Crystal record: Tm3Fe11B4 (P6/mmm)

The starting structure is that of Ho3Co11B4 (P6/mmm), with Ho replaced by Tm, and Co replaced by Fe.

Method
VASP relaxed the atoms and the lattice in PBE, with PBE PAW potentials (B, Fe_pv, Tm_3), a 520 eV cutoff, Gaussian smearing of 0.1 eV and 6×6×3 k-points along the computed cell's own vectors. The spins are collinear and spin–orbit coupling is left out, so no moment has an orbital part. An atom's moment is the part within a sphere round it, so the atoms' moments needn't add up to the cell's. In a test, such moments on V to Ni lay typically 0.2 to 0.4 μB from measured ordered moments. In a test, a search of spin orders like the one below ended with antiparallel spins for three in four known antiferromagnets, and with parallel ones for seven in eight ferromagnets.

Computing times, on virtual CPUs of a shared server
Method | k-points | Work | Runs | Total CPU time
PBE (VASP) | 6×6×3 | 1 cell of 18 atoms, relaxed | 5 | 2.6 h
A total includes any relaxation, mostly from another method's geometry, and further runs for band edges, spin states, other properties or references, whose cells and meshes can differ.

The 4f electrons of Tm are frozen in the core, as in Tm³⁺, so no computed moment includes theirs. By Hund's rules the free ion has 7 μB, from spin and orbit together, and a crystal's field can lower that. The PBE formation energy is against the pure elements, each relaxed by the same method, and has no fitted corrections. In a test on known compounds, such values lay typically 0.05 eV per atom from measured enthalpies, and over 0.18 in one case of ten. It doesn't show whether the crystal is stable against other compounds.

Results
Net spin moment of the 18-atom cell, without the 4f electrons of Tm: PBE gives 17.84 μB
Formation energy: PBE gives −0.304 eV/atom
Volume: PBE gives 12.14 Å³ per atom

In PBE the state given has antiparallel spins that don't cancel, and no gap or one of under 0.1 eV. Its spins started with sizes of 3 μB on Fe. The crystal was first relaxed from a start with parallel spins, and two other patterns of signs were then tried at that geometry. The first state is the one given. The nearest other had antiparallel spins that don't cancel, with a net moment of 11.94 μB for this cell, and lay 2 meV per atom of Fe above it. So small a difference leaves the true order open. The relaxation kept the symmetry of the atoms and their starting spins. Any distortions of under 0.02 Å were then averaged out.

Structure
The crystal is hexagonal (P6/mmm). Its 18-atom cell in JSON:
{"lattice_angstrom": [[5.0078, 0.0, 0.0], [-2.5039, 4.3369, 0.0], [0.0, 0.0, 10.06]], "species": ["B", "B", "B", "B", "Fe", "Fe", "Fe", "Fe", "Fe", "Fe", "Fe", "Fe", "Fe", "Fe", "Fe", "Tm", "Tm", "Tm"], "fractional": [[0.6667, 0.3333, 0.6511], [0.3333, 0.6667, 0.6511], [0.3333, 0.6667, 0.3489], [0.6667, 0.3333, 0.3489], [0.6667, 0.3333, 0.0], [0.3333, 0.6667, 0.0], [0.5, 0.5, 0.5], [0.5, 0.0, 0.5], [0.0, 0.5, 0.5], [0.5, 0.5, 0.8009], [0.5, 0.0, 0.8009], [0.0, 0.5, 0.8009], [0.5, 0.5, 0.1991], [0.5, 0.0, 0.1991], [0.0, 0.5, 0.1991], [0.0, 0.0, 0.0], [0.0, 0.0, 0.6559], [0.0, 0.0, 0.3441]]}

Spin moments in μB, without the 4f electrons of Tm, in the same order of atoms:
PBE: −0.11 −0.11 −0.11 −0.11 2.38 2.38 1.34 1.34 1.34 1.81 1.81 1.81 1.81 1.81 1.81 −0.40 −0.36 −0.36